Monoclinic ZrTi2FeNi2 from first principles

The starting structure is that of NiTi (P2_1/m), with 1/3 of the Ti replaced by Zr and 1/3 of the Ni replaced by Fe in one ordered arrangement.

Method
PBEsol: plane-wave DFT (VASP), gave the structure

Computing times, on virtual CPUs of a shared server
Method | k-points | One run
PBEsol (VASP) | 10×7×2 | 5.4 min on 2 CPUs
One run is the wall time to compute the 12-atom cell from scratch, at fixed geometry with those k-points, plus any analysis of its bands, orbitals and charges, which differs between methods.

The density of states is a broadened average over interpolated bands, and can be 20% or more from the value at the Fermi level itself. The properties listed below are for a state with no moment on Fe or Ni.

Properties
Formation energy (eV/atom): PBEsol gives −0.395
Volume per atom (Å³): PBEsol gives 13.96
Density of states within 0.4 eV of E_F (states/eV per atom): PBEsol gives 0.76

It has no band gap in PBEsol. The force field EAM has no result, as it relaxes the parent to another structure.

Stability
The machine-learned potential MACE-MPA-0 relaxes the crystal into a higher symmetry, or very nearly so.

Structure
data_ZrTi2FeNi2
_symmetry_space_group_name_H-M 'P21/m'
_symmetry_Int_Tables_number 11
_cell_length_a 2.995
_cell_length_b 4.102
_cell_length_c 13.666
_cell_angle_alpha 90
_cell_angle_beta 94.02
_cell_angle_gamma 90
loop_
_atom_site_label
_atom_site_fract_x
_atom_site_fract_y
_atom_site_fract_z
Ti1 0.0219 0.75 0.0721
Ti2 0.5085 0.25 0.5917
Fe1 0.5264 0.25 0.0767
Ni1 0.4416 0.25 0.7835
Ni2 0.017 0.75 0.5546
Zr1 0.0664 0.25 0.2524